Relaxed structures: C2Br3N

In C2Br3N at 1.5 GPa, every Br atom was replaced by F or Cl. Each began in the structure of C2Br3N, and the atoms and the lattice relaxed at 1.5 GPa within its symmetry.

C2Br3N (P21/c), at 1.5 GPa, relaxed in r2SCAN+D3(BJ)+SOC:
{"group": "P2_1/c", "cell": {"a": 5.057, "b": 12.908, "c": 8.435, "beta": 91.06}, "sites": [["Br", "4e", 0.1524, 0.7478, 0.2908], ["Br", "4e", 0.1617, 0.5129, 0.6871], ["Br", "4e", 0.2573, 0.0918, 0.563], ["C", "4e", 0.0579, 0.1293, 0.7499], ["C", "4e", 0.2385, 0.1473, 0.8805], ["N", "4e", 0.3788, 0.1568, 0.9891]]}

C2F3N (P21/c), at 1.5 GPa, relaxed in rVV10:
{"group": "P2_1/c", "cell": {"a": 4.226, "b": 8.998, "c": 8.013, "beta": 91.84}, "sites": [["C", "4e", 0.1452, 0.0559, 0.7409], ["C", "4e", 0.3343, 0.1374, 0.87], ["F", "4e", 0.0413, 0.0465, 0.1856], ["F", "4e", 0.0432, 0.6499, 0.8479], ["F", "4e", 0.3372, 0.5157, 0.1363], ["N", "4e", 0.4845, 0.1959, 0.974]]}

C2F3N (P21/c), at 1.5 GPa, relaxed in r2SCAN+D3(BJ)+SOC:
{"group": "P2_1/c", "cell": {"a": 4.239, "b": 9.053, "c": 7.917, "beta": 92.16}, "sites": [["C", "4e", 0.1532, 0.0545, 0.7424], ["C", "4e", 0.3389, 0.1375, 0.8728], ["F", "4e", 0.0278, 0.0456, 0.1837], ["F", "4e", 0.0328, 0.645, 0.8478], ["F", "4e", 0.3447, 0.5153, 0.1405], ["N", "4e", 0.4826, 0.1976, 0.9777]]}

C2Cl3N (P21/c), at 1.5 GPa, relaxed in r2SCAN+D3(BJ)+SOC:
{"group": "P2_1/c", "cell": {"a": 4.887, "b": 13.199, "c": 6.895, "beta": 94.08}, "sites": [["C", "4e", 0.2073, 0.6217, 0.7584], ["C", "4e", 0.3676, 0.6224, 0.5887], ["Cl", "4e", 0.0095, 0.5089, 0.7525], ["Cl", "4e", 0.0125, 0.229, 0.7519], ["Cl", "4e", 0.43, 0.6257, 0.9725], ["N", "4e", 0.4899, 0.6231, 0.4519]]}
